Relaxed structures: InGaN2

Films of InGaN2 with (010) faces were cut to different thicknesses. Each has the bulk's composition, and bare surfaces. Indices refer to the conventional cell of the ordered crystal (Pmc21). The in-plane lattice was held at the bulk's, and all atoms relaxed.

InGaN2 (Pmc21), relaxed in PBEsol (VASP):
{"group": "Pmc2_1", "cell": {"a": 3.339, "b": 5.844, "c": 5.451}, "sites": [["Ga", "2a", 0, 0.3392, 0.0017], ["In", "2b", 0.5, 0.1733, 0.5011], ["N", "2a", 0, 0.3569, 0.3583], ["N", "2b", 0.5, 0.1838, 0.8989]]}

The (010) surface of InGaN2 (Pmc21), 5.8 Å film, relaxed in PBEsol (VASP):
8
Lattice="5.4507 0 0 0 3.3387 0 0 0 16.8183" pbc="T T F"
N 4.881 1.669 6.53
In 2.849 1.669 6.801
Ga 5.426 0 7.29
N 1.888 0 7.59
N 4.613 0 9.228
Ga 2.701 0 9.529
In 0.124 1.669 10.017
N 2.156 1.669 10.289

The (010) surface of InGaN2 (Pmc21), 11.7 Å film, relaxed in PBEsol (VASP):
16
Lattice="5.4507 0 0 0 3.3387 0 0 0 22.6627" pbc="T T F"
N 4.924 1.669 6.544
In 2.886 1.669 6.737
Ga 5.43 0 7.372
N 1.919 0 7.573
N 4.653 0 9.234
Ga 2.719 0 9.398
N 2.139 1.669 10.266
In 5.419 1.669 10.289
In 2.694 1.669 12.374
N 4.864 1.669 12.397
Ga 5.444 0 13.265
N 1.927 0 13.429
N 4.644 0 15.09
Ga 2.704 0 15.291
In 0.161 1.669 15.925
N 2.198 1.669 16.119

The (010) surface of InGaN2 (Pmc21), 17.5 Å film, relaxed in PBEsol (VASP):
24
Lattice="5.4507 0 0 0 3.3387 0 0 0 28.5071" pbc="T T F"
N 4.934 1.669 6.542
In 2.897 1.669 6.732
Ga 5.439 0 7.373
N 1.93 0 7.57
N 4.664 0 9.234
Ga 2.73 0 9.392
N 2.147 1.669 10.262
In 5.425 1.669 10.298
In 2.714 1.669 12.355
N 4.881 1.669 12.402
Ga 5.438 0 13.307
N 1.932 0 13.42
N 4.657 0 15.087
Ga 2.713 0 15.2
N 2.155 1.669 16.105
In 5.44 1.669 16.152
In 2.699 1.669 18.209
N 4.873 1.669 18.245
Ga 0.005 0 19.116
N 1.939 0 19.273
N 4.655 0 20.937
Ga 2.714 0 21.134
In 0.171 1.669 21.775
N 2.209 1.669 21.965
